Crystal record: Pb2HgS2Te (P3m1)

This crystal was built from Cd2HgS2Te (P3m1; itself made from CdS by substitution) by replacing Cd by Pb.

The geometry is from PBEsol (GPAW, 550 eV cutoff) under symmetry constraints. Values from the machine-learned potential PET-OMAD-S and r2SCAN (VASP) follow a separate relaxation.

Computing times, on virtual CPUs of a shared server
Method | k-points | One run
PBEsol (GPAW) | 6×6×2 | 91 s on 2 CPUs
r2SCAN (VASP) | 6×6×2 | not given
PET-OMAD-S | n/a | under 1 s on 1 CPU
One run is the wall time to compute the 6-atom cell from scratch, at fixed geometry with those k-points, plus any analysis of its bands, orbitals and charges, which differs between methods.

The cell's proportions changed by 35% as it relaxed. A machine-learned potential finds that this structure, once disturbed, distorts and gains at least 77 meV per atom. The formation energy's elemental references include the S8 molecule.

The crystal is trigonal (P3m1). Its primitive cell in POSCAR format:
Pb2HgS2Te
1.0
2.4254 -4.201 0
-4.8509 0 0
0 0 -8.8283
S Pb Te Hg
2 2 1 1
Direct
0 0 0.2699
0.3333 0.6667 0.9789
0 0 0.9627
0.6667 0.3333 0.2567
0.6667 0.3333 0.6022
0.3333 0.6667 0.6794

Property | Method and value
Formation energy (eV/atom) | PBEsol gives −0.297, PET-OMAD-S gives −0.275
Volume per atom (Å³) | PBEsol gives 29.98, PET-OMAD-S gives 30.13, r2SCAN gives 31.32
Bulk modulus (GPa) | PBEsol gives 28, PET-OMAD-S gives 24, r2SCAN gives 27
Shear modulus (GPa) | PBEsol gives 8, PET-OMAD-S gives 6, r2SCAN gives 8
Debye temperature from elasticity (K) | PBEsol gives 110, PET-OMAD-S gives 95, r2SCAN gives 110

It has no band gap in PBEsol. Local-orbital PBE in the program CP2K disagrees on the volume per atom, giving 33.55 Å³.

At 0 K, PBEsol finds no imaginary vibration at the zone centre, though PET-OMAD-S finds a vibration that is very soft or unstable.